Relaxed structures: Zr2N

In Zr2N, one N atom in 8 was replaced by C, O or Se. All runs used one cell of 24 atoms, in which the atoms and the lattice relaxed.

C substituting for N in Zr2N (P42/mnm), 1 in 8, relaxed in PBEsol (VASP):
{"group": "Immm", "cell": {"a": 7.605, "b": 7.611, "c": 13.152}, "sites": [["C", "2a", 0, 0, 0], ["N", "2c", 0, 0, 0.5], ["N", "4i", 0, 0, 0.2505], ["N", "4j", 0, 0.5, 0.1241], ["N", "4j", 0, 0.5, 0.3735], ["Zr", "4e", 0.2018, 0.5, 0.5], ["Zr", "4f", 0.2041, 0.5, 0], ["Zr", "8l", 0, 0.2039, 0.3754], ["Zr", "8l", 0, 0.2043, 0.1271], ["Zr", "8m", 0.2038, 0.5, 0.2493]]}

O substituting for N in Zr2N (P42/mnm), 1 in 8, relaxed in PBEsol (VASP):
{"group": "Immm", "cell": {"a": 7.586, "b": 7.599, "c": 13.09}, "sites": [["N", "2c", 0, 0, 0.5], ["N", "4i", 0, 0, 0.2502], ["N", "4j", 0, 0.5, 0.1237], ["N", "4j", 0, 0.5, 0.3744], ["O", "2a", 0, 0, 0], ["Zr", "4g", 0, 0.2967, 0], ["Zr", "4h", 0, 0.2965, 0.5], ["Zr", "8l", 0, 0.2961, 0.2491], ["Zr", "8m", 0.2036, 0, 0.3747], ["Zr", "8m", 0.2064, 0, 0.1259]]}

Se substituting for N in Zr2N (P42/mnm), 1 in 8, relaxed in PBEsol (VASP):
{"group": "Immm", "cell": {"a": 7.704, "b": 7.732, "c": 13.354}, "sites": [["N", "2c", 0, 0, 0.5], ["N", "4i", 0, 0, 0.2539], ["N", "4j", 0, 0.5, 0.1285], ["N", "4j", 0, 0.5, 0.3751], ["Se", "2a", 0, 0, 0], ["Zr", "4g", 0, 0.3181, 0], ["Zr", "4h", 0, 0.2967, 0.5], ["Zr", "8l", 0, 0.2963, 0.2484], ["Zr", "8m", 0.2022, 0, 0.3772], ["Zr", "8m", 0.2171, 0, 0.1407]]}
